Computed properties of IrTeBr (P3m1)

IrTeBr was modelled from RhTeBr (P3m1) by replacing Rh by Ir.

Method
VASP relaxed the cell in r2SCAN+rVV10, with PBE PAW potentials (Br, Te, Ir), a 450 eV cutoff, Gaussian smearing of 0.02 eV. That geometry also served for the hybrid HSE06 (VASP). A copy was also relaxed with rev-vdW-DF2 (VASP).

Computing times, on virtual CPUs of a shared AMD EPYC server
Method | k-points | One run
r2SCAN+rVV10 (VASP) | 9×9×5 | not given
rev-vdW-DF2 (VASP) | 9×9×5 | not given
r2SCAN (GPAW) | 9×9×5 | 1.8 min on 2 CPUs
DD-RSH-CAM (VASP) | 5×5×3 | not given
HSE06 (VASP) | 5×5×3 | not given
RPA@r2SCAN (VASP) | n/a | not given
One run is the wall time to compute the 3-atom cell from scratch, at fixed geometry with those k-points, plus any analysis of its bands, orbitals and charges, which differs between methods. One run of DD-RSH-CAM (VASP) leaves out the run for its permittivity. Semilocal runs correct the energies, forces and stresses of HSE06 (VASP) for a coarse k-mesh, and a single run's time leaves them out. The RPA's time for a cell covers about twenty starts of its program, on the primitive cell and several k-meshes, which count as one run.

Spin-orbit coupling is left out of the properties listed below, though the crystal holds Ir and Te. The formation energy's elemental references include the Br2 molecule. The HSE06 k-mesh is coarse, which can put its gap about 0.05 eV off.

Structure
The crystal is trigonal (P3m1). Its primitive cell in POSCAR format:
IrTeBr
1.0
3.7981 0 0
-1.8991 3.2893 0
0 0 6.1815
Br Ir Te
1 1 1
Direct
0.6667 0.3333 0.7521
0 0 0.0018
0.3333 0.6667 0.2213

Properties
Property | Method and value
Band gap (eV) | r2SCAN+rVV10 gives 1.33, HSE06 gives 2.01, rev-vdW-DF2 gives 0.96
Formation energy (eV/atom) | r2SCAN+rVV10 gives −0.419, rev-vdW-DF2 gives −0.307
Volume per atom (Å³) | r2SCAN+rVV10 gives 25.74, rev-vdW-DF2 gives 25.47
Bulk modulus (GPa) | r2SCAN+rVV10 gives 35, rev-vdW-DF2 gives 35
Harmonic-mean electron mass (m_e) | r2SCAN+rVV10 gives 1.036, HSE06 gives 1.039, rev-vdW-DF2 gives 0.860
Harmonic-mean hole mass (m_e) | r2SCAN+rVV10 gives 0.93, rev-vdW-DF2 gives 0.77

In r2SCAN+rVV10 the gap is indirect; the valence edge is mainly Ir d and Br p. VdW-DF2 in the program VASP disagrees on the volume per atom, giving 28.81 Å³. Local-orbital vdW-DF in the program SIESTA disagrees on the volume per atom, giving 28.45 Å³.

Stability
At 0 K, rev-vdW-DF2 finds no imaginary vibration at the zone centre. The RPA's numerical error is about 5 meV per atom in a crystal with a clear gap and 15 in one without, or at times three times that, so it doesn't resolve smaller differences. In RPA@r2SCAN (VASP), at the r2SCAN+rVV10 geometry, this crystal's formation energy from the elements is −0.346 eV/atom.